In2Ga2SbAsBi2 (R3m)

In2Ga2SbAsBi2 was built from Al2SbBi (R3m; itself made from AlSb by substitution) by replacing Al by In, then making a 4 + 4 superlattice of In and Ga (0001) planes ({111} on the underlying cubic axes), then replacing 50% of the Sb by As in an ordered pattern.

How was it computed?
PBEsol: plane-wave DFT, gave the structure
PET-OMAD-S: machine-learned potential, relaxed for itself

Computing times, on virtual CPUs of a shared Intel Xeon (Granite Rapids) server
Method | k-points | One run
PBEsol | 4×4×4 | 4.6 min on 1 CPU
r2SCAN | 4×4×4 | 83 s on 2 CPUs
HSE06+D3(BJ)-ATM | 2×2×2 | 11 min on 2 CPUs
PET-OMAD-S | n/a | under 1 s on 1 CPU
One run is the wall time to compute the 16-atom cell from scratch, at fixed geometry with those k-points, plus any analysis of its bands, orbitals and charges, which differs between methods.

The density of states is a broadened average over interpolated bands, and can be 20% or more from the value at the Fermi level itself.

What does the calculation predict?
Property | Method and value
Formation energy (eV/atom) | PBEsol gives 0.025, PET-OMAD-S gives −0.011
Volume per atom (Å³) | PBEsol gives 31.71, PET-OMAD-S gives 31.52
Bulk modulus (GPa) | PET-OMAD-S gives 42
Density of states within 0.4 eV of E_F (states/eV per atom) | PBEsol gives 0.14

It has no band gap in PBEsol.

What is known of its stability?
At 0 K, PET-OMAD-S finds a vibration that is very soft or unstable. In PBEsol it is unstable against its elements.

Where are the atoms?
The crystal is trigonal (R3m). Its primitive cell in fractional coordinates:
a, b, c = 4.504, 4.504, 28.998 Å; α, β, γ = 90°, 94.45°, 120°
Ga 0.5033 0.7516 0.2549
Ga 0.997 0.4985 0.4956
Ga 0.7466 0.8733 0.6198
Ga 0.2524 0.1262 0.3785
In 0.4862 0.2431 0.7292
In 0.0022 0.0011 0.0032
In 0.7629 0.3815 0.1444
In 0.2473 0.6237 0.871
As 0.8235 0.4117 0.2352
As 0.8037 0.9018 0.7055
Sb 0.3121 0.6561 0.9682
Sb 0.3136 0.1568 0.4705
Bi 0.0687 0.0343 0.103
Bi 0.0603 0.5301 0.5904
Bi 0.5538 0.2769 0.8307
Bi 0.5665 0.7833 0.3498